Relaxed structures: In2Ga3Al3P8

One point defect at a time was put into In2Ga3Al3P8: Al vacancy (site 1 of 3); Ga-on-In antisite (site 1 of 2). The perfect cell has 32 atoms. Its lattice was held, and the atoms relaxed.

A neutral Al vacancy (site 1 of 3) in In2Ga3Al3P8 (Pm), 32-atom cell, relaxed in r2SCAN:
31
Lattice="0 -7.8765 0 -6.8301 -3.9383 -0.0079 2.2618 3.9383 -12.8771" pbc="T T T"
Ga -1.134 -1.969 -12.86
Ga -1.15 -5.907 -12.804
P -3.352 -5.907 -11.981
P -0.116 -3.937 -11.976
P -3.332 -1.969 -11.992
P -0.116 -0.001 -11.976
Al -3.412 -5.907 -9.607
Al -0.013 -3.938 -9.612
Al -3.39 -1.969 -9.605
Al -0.013 0 -9.612
P 1.128 -1.969 -8.87
P 1.144 1.969 -8.884
P -2.27 -3.947 -8.835
P -2.27 0.009 -8.835
Ga -5.689 -1.969 -6.482
Ga 1.124 -1.969 -6.48
Ga -2.248 -3.958 -6.439
Ga -2.248 0.02 -6.439
P -4.538 -7.87 -5.763
P -4.538 -3.945 -5.763
P -1.101 -5.907 -5.696
P -1.155 -1.969 -5.668
Al -1.194 -1.969 -3.266
In -4.576 -7.826 -3.207
In -4.576 -3.988 -3.207
P -0.209 -3.997 -2.569
P -0.209 0.059 -2.569
P -3.123 -5.907 -2.325
P -3.355 -1.969 -2.298
In -0.038 -7.876 -0.058
In -0.038 -3.939 -0.058

A neutral Al vacancy (site 1 of 3) in In2Ga3Al3P8 (Pm), 32-atom cell, relaxed in PBEsol:
31
Lattice="0 -7.8592 0 -6.8091 -3.9296 -0.003 2.264 3.9296 -12.8437" pbc="T T T"
Ga -1.138 -5.894 -12.77
P -3.34 -5.894 -11.954
P -0.101 -3.927 -11.952
P -3.305 -1.965 -11.991
P -0.101 -0.002 -11.952
Al -3.394 -5.894 -9.577
Al -0.002 -3.93 -9.584
Al -3.367 -1.965 -9.587
Al -0.002 0.001 -9.584
P 1.152 1.965 -8.852
P -2.254 -3.94 -8.799
P 1.133 -1.965 -8.838
P -2.254 0.01 -8.799
Ga 1.125 -1.965 -6.452
Ga -2.228 -7.831 -6.4
Ga -2.228 -3.958 -6.4
Ga 1.132 1.965 -6.443
P -4.519 -7.853 -5.732
P -4.519 -3.936 -5.732
P -1.091 -5.894 -5.603
P -1.145 -1.965 -5.64
In -4.585 -7.798 -3.181
In -4.585 -3.991 -3.181
Al -1.169 -1.965 -3.234
P -0.266 -4.072 -2.596
P -0.266 0.142 -2.596
P -3.03 -5.894 -2.36
P -3.351 -1.965 -2.291
In -0.037 -7.858 -0.087
In -0.037 -3.931 -0.087
Ga -3.367 -5.894 -0.016

A neutral Al vacancy (site 1 of 3) in In2Ga3Al3P8 (Pm), 32-atom cell, relaxed in r2SCAN+rVV10:
31
Lattice="0 -7.8575 0 -6.8112 -3.9288 -0.0058 2.2594 3.9288 -12.847" pbc="T T T"
Ga -1.143 -5.893 -12.773
Ga -1.122 -1.964 -12.839
P -3.34 -5.893 -11.953
P -3.319 -1.964 -11.974
P -0.11 -3.927 -11.949
P -0.11 -0.002 -11.949
Al -3.399 -5.893 -9.582
Al -0.008 -3.929 -9.588
Al -3.377 -1.964 -9.584
Al -0.008 0 -9.588
P 1.145 1.964 -8.859
P -2.259 -3.938 -8.809
P 1.129 -1.964 -8.846
P -2.259 0.01 -8.809
Ga -5.671 -1.964 -6.458
Ga 1.124 -1.964 -6.462
Ga -2.236 -7.835 -6.415
Ga -2.236 -3.951 -6.415
P -4.522 -7.851 -5.744
P -1.093 -5.893 -5.654
P -4.522 -3.936 -5.744
P -1.148 -1.964 -5.651
Al -1.185 -1.964 -3.252
In -4.572 -7.804 -3.193
In -4.572 -3.982 -3.193
P -0.23 -4.019 -2.581
P -0.23 0.09 -2.581
P -3.089 -5.893 -2.332
P -3.347 -1.964 -2.29
In -0.038 -7.855 -0.072
In -0.038 -3.932 -0.072

A neutral Ga-on-In antisite (site 1 of 2) in In2Ga3Al3P8 (Pm), 32-atom cell, relaxed in r2SCAN:
32
Lattice="0 -7.8765 0 -6.8301 -3.9383 -0.0079 2.2618 3.9383 -12.8771" pbc="T T T"
In 2.25 -3.938 -12.866
Ga -1.137 -5.905 -12.814
Ga -1.137 -1.972 -12.814
Ga 2.251 0 -12.845
P -3.379 -5.823 -12.025
P -0.109 -3.938 -11.985
P -3.379 -2.054 -12.025
P -0.011 0 -12.031
Al -0.011 0 -9.652
Al -3.417 -5.894 -9.637
Al -0.025 -3.938 -9.627
Al -3.417 -1.983 -9.637
P 1.123 -1.969 -8.887
P -2.28 0 -8.876
P 1.123 1.969 -8.887
P -2.28 -3.938 -8.845
Ga -2.274 -3.938 -6.48
Ga 1.113 -1.97 -6.503
Ga -2.272 0 -6.478
Ga 1.113 1.97 -6.503
P -4.564 -7.877 -5.778
P -4.559 -3.938 -5.794
P -1.153 -5.898 -5.654
P -1.153 -1.978 -5.654
In -4.535 -3.938 -3.259
In -4.561 -7.877 -3.231
Al -1.152 -5.891 -3.243
Al -1.152 -1.986 -3.243
P -0.107 0 -2.519
P -0.107 -3.938 -2.364
P -3.31 -5.909 -2.306
P -3.31 -1.968 -2.306

A neutral Ga-on-In antisite (site 1 of 2) in In2Ga3Al3P8 (Pm), 32-atom cell, relaxed in PBEsol:
32
Lattice="0 -7.8592 0 -6.8091 -3.9296 -0.003 2.264 3.9296 -12.8437" pbc="T T T"
Ga -1.126 -5.893 -12.779
In 2.251 -3.93 -12.831
Ga -1.126 -1.966 -12.779
Ga 2.252 0 -12.812
P -3.362 -5.81 -11.993
P -0.101 -3.93 -11.956
P -3.362 -2.049 -11.993
P -0.003 0 -12.002
Al -3.4 -5.882 -9.609
Al -0.018 -3.93 -9.6
Al -3.4 -1.977 -9.609
Al -0.004 0 -9.626
P 1.126 -1.964 -8.861
P 1.126 1.964 -8.861
P -2.267 -3.93 -8.818
P -2.267 0 -8.847
Ga -2.261 -3.93 -6.459
Ga 1.115 -1.966 -6.483
Ga -2.26 0 -6.456
Ga 1.115 1.966 -6.483
P -4.545 -7.859 -5.756
P -4.54 -3.93 -5.772
P -1.144 -5.886 -5.641
P -1.144 -1.973 -5.641
In -4.545 -7.859 -3.22
Al -1.145 -5.877 -3.236
In -4.517 -3.93 -3.247
Al -1.145 -1.983 -3.236
P -0.102 0 -2.51
P -0.102 -3.93 -2.356
P -3.3 -5.896 -2.298
P -3.3 -1.963 -2.298

A neutral Ga-on-In antisite (site 1 of 2) in In2Ga3Al3P8 (Pm), 32-atom cell, relaxed in r2SCAN+rVV10:
32
Lattice="0 -7.8575 0 -6.8112 -3.9288 -0.0058 2.2594 3.9288 -12.847" pbc="T T T"
Ga -1.13 -5.891 -12.783
In 2.248 -3.929 -12.838
Ga -1.13 -1.967 -12.783
Ga 2.248 0 -12.816
P -3.366 -5.808 -11.996
P -0.105 -3.929 -11.957
P -3.366 -2.049 -11.996
P -0.007 0 -12.003
Al -3.405 -5.88 -9.613
Al -0.022 -3.929 -9.604
Al -3.405 -1.977 -9.613
Al -0.008 0 -9.629
P 1.123 -1.964 -8.865
P -2.271 0 -8.853
P 1.123 1.964 -8.865
P -2.271 -3.929 -8.823
Ga -2.265 -3.929 -6.464
Ga 1.111 -1.965 -6.486
Ga -2.264 0 -6.461
Ga 1.111 1.965 -6.486
P -4.549 -7.858 -5.762
P -4.544 -3.929 -5.779
P -1.148 -5.884 -5.641
P -1.148 -1.974 -5.641
In -4.521 -3.929 -3.251
In -4.548 -7.858 -3.222
Al -1.148 -5.876 -3.236
Al -1.148 -1.982 -3.236
P -0.106 0 -2.515
P -0.106 -3.929 -2.358
P -3.3 -5.895 -2.298
P -3.3 -1.963 -2.298
